Relaxed structures: TiCu

A uniaxial stress strained TiCu along [100]. Positive strain is tensile. Indices refer to the conventional cell of the ordered crystal (P4/mmm). On the cubic axes of the simpler crystal in which Ti and Cu aren't told apart, [100] is of the type <110>. The atoms and the rest of the lattice relaxed, so that the only stress is the imposed one.

TiCu (P4/mmm), relaxed in vdW-DF-cx (VASP):
{"group": "P4/mmm", "cell": {"a": 2.691, "c": 3.806}, "sites": [["Cu", "1d", 0.5, 0.5, 0.5], ["Ti", "1a", 0, 0, 0]]}

TiCu (P4/mmm), +1.2% uniaxial strain along [100], relaxed in PBEsol (our DFT code):
{"group": "Pmmm", "cell": {"a": 2.642, "b": 2.72, "c": 3.802}, "sites": [["Cu", "1h", 0.5, 0.5, 0.5], ["Ti", "1a", 0, 0, 0]]}

TiCu (P4/mmm), +1.2% uniaxial strain along [100], relaxed in r2SCAN (our DFT code):
{"group": "Pmmm", "cell": {"a": 2.646, "b": 2.764, "c": 3.814}, "sites": [["Cu", "1h", 0.5, 0.5, 0.5], ["Ti", "1a", 0, 0, 0]]}

TiCu (P4/mmm), +2.4% uniaxial strain along [100], relaxed in PBEsol (our DFT code):
{"group": "Pmmm", "cell": {"a": 2.617, "b": 2.752, "c": 3.8}, "sites": [["Cu", "1h", 0.5, 0.5, 0.5], ["Ti", "1a", 0, 0, 0]]}

TiCu (P4/mmm), +2.4% uniaxial strain along [100], relaxed in r2SCAN (our DFT code):
{"group": "Pmmm", "cell": {"a": 2.612, "b": 2.797, "c": 3.822}, "sites": [["Cu", "1h", 0.5, 0.5, 0.5], ["Ti", "1a", 0, 0, 0]]}

TiCu (P4/mmm), +3.6% uniaxial strain along [100], relaxed in PBEsol (our DFT code):
{"group": "Pmmm", "cell": {"a": 2.595, "b": 2.785, "c": 3.794}, "sites": [["Cu", "1h", 0.5, 0.5, 0.5], ["Ti", "1a", 0, 0, 0]]}

TiCu (P4/mmm), +3.6% uniaxial strain along [100], relaxed in vdW-DF-cx (VASP):
{"group": "Pmmm", "cell": {"a": 2.599, "b": 2.789, "c": 3.811}, "sites": [["Cu", "1h", 0.5, 0.5, 0.5], ["Ti", "1a", 0, 0, 0]]}

TiCu (P4/mmm), +3.6% uniaxial strain along [100], relaxed in r2SCAN (our DFT code):
{"group": "Pmmm", "cell": {"a": 2.6, "b": 2.829, "c": 3.804}, "sites": [["Cu", "1h", 0.5, 0.5, 0.5], ["Ti", "1a", 0, 0, 0]]}

TiCu (P4/mmm), +3.6% uniaxial strain along [100], other dimensions held, relaxed in PBEsol (our DFT code):
{"group": "Pmmm", "cell": {"a": 2.688, "b": 2.785, "c": 3.787}, "sites": [["Cu", "1h", 0.5, 0.5, 0.5], ["Ti", "1a", 0, 0, 0]]}

TiCu (P4/mmm), +3.6% uniaxial strain along [100], other dimensions held, relaxed in r2SCAN (our DFT code):
{"group": "Pmmm", "cell": {"a": 2.731, "b": 2.829, "c": 3.759}, "sites": [["Cu", "1h", 0.5, 0.5, 0.5], ["Ti", "1a", 0, 0, 0]]}
